Relaxed structures: MnFeCo6

In MnFeCo6, one Co atom in 24 (site 5 of 6) was replaced by Ni or Ru. All runs used one cell of 32 atoms, in which the atoms and the lattice relaxed.

MnFeCo6 (Pmm2), spin-polarized, relaxed in PBE (doubtful):
{"group": "Pmm2", "cell": {"a": 2.494, "b": 4.02, "c": 8.684}, "sites": [["Co", "1a", 0, 0, 0.1703], ["Co", "1a", 0, 0, 0.6678], ["Co", "1b", 0, 0.5, 0.3336], ["Co", "1b", 0, 0.5, 0.8306], ["Co", "1c", 0.5, 0, 0.417], ["Co", "1c", 0.5, 0, 0.9161], ["Fe", "1d", 0.5, 0.5, 0.0817], ["Mn", "1d", 0.5, 0.5, 0.5829]]}

Ni substituting for Co (site 5 of 6) in MnFeCo6 (Pmm2), 1 in 24, spin-polarized, relaxed in PBE (doubtful):
{"group": "Fmm2", "cell": {"a": 8.054, "b": 9.979, "c": 17.376}, "sites": [["Co", "4a", 0, 0, 0.4151], ["Co", "4a", 0, 0, 0.6663], ["Co", "4a", 0, 0, 0.9147], ["Co", "8b", 0.25, 0.25, 0.0851], ["Co", "8b", 0.25, 0.25, 0.3333], ["Co", "8c", 0, 0.1244, 0.5418], ["Co", "8c", 0, 0.1245, 0.0418], ["Co", "8c", 0, 0.1251, 0.7917], ["Co", "8c", 0, 0.1253, 0.2916], ["Co", "8c", 0, 0.2499, 0.6661], ["Co", "8c", 0, 0.2499, 0.4149], ["Co", "8d", 0.249, 0, 0.584], ["Co", "8d", 0.2497, 0, 0.8332], ["Fe", "16e", 0.25, 0.1252, 0.4591], ["Mn", "16e", 0.2482, 0.1249, 0.7087], ["Ni", "4a", 0, 0, 0.1662]]}

Ru substituting for Co (site 5 of 6) in MnFeCo6 (Pmm2), 1 in 24, spin-polarized, relaxed in PBE (doubtful):
{"group": "Fmm2", "cell": {"a": 8.068, "b": 10.017, "c": 17.419}, "sites": [["Co", "4a", 0, 0, 0.4154], ["Co", "4a", 0, 0, 0.6661], ["Co", "4a", 0, 0, 0.9151], ["Co", "8b", 0.25, 0.25, 0.0845], ["Co", "8b", 0.25, 0.25, 0.3334], ["Co", "8c", 0, 0.1244, 0.7921], ["Co", "8c", 0, 0.126, 0.5416], ["Co", "8c", 0, 0.127, 0.2936], ["Co", "8c", 0, 0.127, 0.0405], ["Co", "8c", 0, 0.2465, 0.6664], ["Co", "8c", 0, 0.2496, 0.9153], ["Co", "8d", 0.2455, 0, 0.5828], ["Co", "8d", 0.2493, 0, 0.333], ["Fe", "16e", 0.25, 0.125, 0.4586], ["Mn", "16e", 0.2486, 0.1259, 0.7092], ["Ru", "4a", 0, 0, 0.1664]]}
